Relaxed structures: LuAgSe2

A uniaxial stress strained LuAgSe2 along [100]. Positive strain is tensile. Indices refer to the conventional cell of the ordered crystal (P212121). The atoms and the rest of the lattice relaxed, so that the only stress is the imposed one.

LuAgSe2 (P212121), -1.2% uniaxial strain along [100], relaxed in r2SCAN (VASP):
{"group": "P2_12_12_1", "cell": {"a": 4.096, "b": 6.828, "c": 13.636}, "sites": [["Ag", "4a", 0.0127, 0.7904, 0.1236], ["Lu", "4a", 0.2268, 0.288, 0.1286], ["Se", "4a", 0.226, 0.4175, 0.7738], ["Se", "4a", 0.231, 0.0161, 0.9724]]}

LuAgSe2 (P212121), -1.2% uniaxial strain along [100], relaxed in PBEsol (VASP):
{"group": "P2_12_12_1", "cell": {"a": 4.082, "b": 6.627, "c": 13.459}, "sites": [["Ag", "4a", 0.0137, 0.788, 0.1306], ["Lu", "4a", 0.2044, 0.2905, 0.1265], ["Se", "4a", 0.2055, 0.4192, 0.7747], ["Se", "4a", 0.2135, 0.0056, 0.9731]]}

LuAgSe2 (P212121), +1.2% uniaxial strain along [100], relaxed in r2SCAN (VASP):
{"group": "P2_12_12_1", "cell": {"a": 4.196, "b": 6.79, "c": 13.528}, "sites": [["Ag", "4a", 0.0124, 0.793, 0.1226], ["Lu", "4a", 0.2297, 0.2889, 0.1291], ["Se", "4a", 0.2285, 0.414, 0.774], ["Se", "4a", 0.2333, 0.0171, 0.9714]]}

LuAgSe2 (P212121), +1.2% uniaxial strain along [100], relaxed in PBEsol (VASP):
{"group": "P2_12_12_1", "cell": {"a": 4.181, "b": 6.581, "c": 13.363}, "sites": [["Ag", "4a", 0.0115, 0.7913, 0.1301], ["Lu", "4a", 0.2071, 0.2927, 0.1265], ["Se", "4a", 0.2083, 0.414, 0.775], ["Se", "4a", 0.2162, 0.006, 0.9724]]}

LuAgSe2 (P212121), +2.4% uniaxial strain along [100], relaxed in r2SCAN (VASP):
{"group": "P2_12_12_1", "cell": {"a": 4.246, "b": 6.773, "c": 13.474}, "sites": [["Ag", "4a", 0.0138, 0.7944, 0.1217], ["Lu", "4a", 0.2341, 0.2885, 0.1294], ["Se", "4a", 0.2313, 0.4128, 0.7742], ["Se", "4a", 0.2365, 0.0179, 0.9707]]}

LuAgSe2 (P212121), +2.4% uniaxial strain along [100], relaxed in PBEsol (VASP):
{"group": "P2_12_12_1", "cell": {"a": 4.231, "b": 6.555, "c": 13.313}, "sites": [["Ag", "4a", 0.0106, 0.7928, 0.1299], ["Lu", "4a", 0.2078, 0.2937, 0.1266], ["Se", "4a", 0.2094, 0.4117, 0.7752], ["Se", "4a", 0.217, 0.0062, 0.972]]}

LuAgSe2 (P212121), +2.4% uniaxial strain along [100], other dimensions held, relaxed in r2SCAN (VASP):
{"group": "P2_12_12_1", "cell": {"a": 4.246, "b": 6.805, "c": 13.575}, "sites": [["Ag", "4a", 0.0119, 0.7943, 0.1212], ["Lu", "4a", 0.2349, 0.2882, 0.1295], ["Se", "4a", 0.2336, 0.4129, 0.7739], ["Se", "4a", 0.2371, 0.019, 0.9709]]}

LuAgSe2 (P212121), +2.4% uniaxial strain along [100], other dimensions held, relaxed in PBEsol (VASP):
{"group": "P2_12_12_1", "cell": {"a": 4.231, "b": 6.605, "c": 13.412}, "sites": [["Ag", "4a", 0.0105, 0.7931, 0.129], ["Lu", "4a", 0.2117, 0.2933, 0.1268], ["Se", "4a", 0.2141, 0.4116, 0.7749], ["Se", "4a", 0.2201, 0.0079, 0.9721]]}
